Relaxed structures: BaSrZrTiO6

In BaSrZrTiO6, every Ti atom was replaced by Sn or Hf. Each began in the structure of BaSrZrTiO6, and the atoms and the lattice relaxed within its symmetry.

BaSrHfZrO6 (P42/m), relaxed in PBEsol:
{"group": "P4_2/m", "cell": {"a": 5.811, "c": 8.331}, "sites": [["Ba", "2f", 0.5, 0.5, 0.25], ["Hf", "2c", 0, 0.5, 0], ["O", "4i", 0, 0.5, 0.2493], ["O", "4j", 0.2029, 0.2044, 0], ["O", "4j", 0.2892, 0.7093, 0], ["Sr", "2e", 0, 0, 0.25], ["Zr", "2d", 0, 0.5, 0.5]]}

BaSrHfZrO6 (P42/m), held on the lattice of BaSrZrTiO6, relaxed in PBEsol:
{"group": "P4_2/m", "cell": {"a": 5.705, "c": 8.089}, "sites": [["Ba", "2f", 0.5, 0.5, 0.25], ["Hf", "2c", 0, 0.5, 0], ["O", "4i", 0, 0.5, 0.2494], ["O", "4j", 0.1974, 0.199, 0], ["O", "4j", 0.2931, 0.7055, 0], ["Sr", "2e", 0, 0, 0.25], ["Zr", "2d", 0, 0.5, 0.5]]}
